Relaxed structures: TiO2

Films of TiO2 with (001) faces were cut to different thicknesses. Each has the bulk's composition, and bare surfaces. The in-plane lattice was held at the bulk's, and all atoms relaxed.

The (001) surface of TiO2 (Pbcn), 4.9 Å film, relaxed in PBE (VASP):
12
Lattice="5.5754 0 0 0 4.5826 0 0 0 17.1306" pbc="T T F"
O 4.633 2.237 6.558
O 1.845 2.346 6.558
Ti 0.432 1.468 7.43
Ti 3.22 3.115 7.43
O 2.181 0.138 8.024
O 4.969 4.444 8.024
O 0.607 2.153 9.107
O 3.394 2.429 9.107
Ti 2.356 0.824 9.701
Ti 5.143 3.759 9.701
O 3.73 0.054 10.572
O 0.942 4.528 10.572

The (001) surface of TiO2 (Pbcn), 7.4 Å film, relaxed in PBE (VASP):
18
Lattice="5.5754 0 0 0 4.5826 0 0 0 19.5959" pbc="T T F"
O 4.725 2.233 6.572
O 1.938 2.349 6.572
Ti 0.476 1.336 7.376
Ti 3.264 3.246 7.376
O 2.174 0.159 8.103
O 4.962 4.423 8.103
O 0.709 2.181 9.015
O 3.496 2.401 9.015
Ti 2.3 1.146 9.798
Ti 5.088 3.437 9.798
O 0.709 0.11 10.58
O 3.496 4.473 10.58
O 2.174 2.132 11.493
O 4.962 2.451 11.493
Ti 0.476 0.955 12.22
Ti 3.264 3.628 12.22
O 4.725 0.058 13.024
O 1.938 4.524 13.024

The (001) surface of TiO2 (Pbcn), 9.9 Å film, relaxed in PBE (VASP):
24
Lattice="5.5754 0 0 0 4.5826 0 0 0 22.0612" pbc="T T F"
O 4.668 2.238 6.529
O 1.881 2.345 6.529
Ti 0.478 1.417 7.375
Ti 3.265 3.166 7.375
O 2.074 0.139 8.086
O 4.862 4.444 8.086
O 0.654 2.218 8.993
O 3.442 2.364 8.993
Ti 2.3 0.967 9.743
Ti 5.087 3.616 9.743
O 0.727 0.121 10.615
O 3.514 4.461 10.615
O 2.061 2.17 11.446
O 4.849 2.413 11.446
Ti 0.488 1.325 12.318
Ti 3.276 3.258 12.318
O 2.134 0.073 13.068
O 4.921 4.51 13.068
O 0.714 2.153 13.975
O 3.501 2.43 13.975
Ti 2.31 0.874 14.686
Ti 5.098 3.708 14.686
O 3.695 0.054 15.532
O 0.907 4.529 15.532
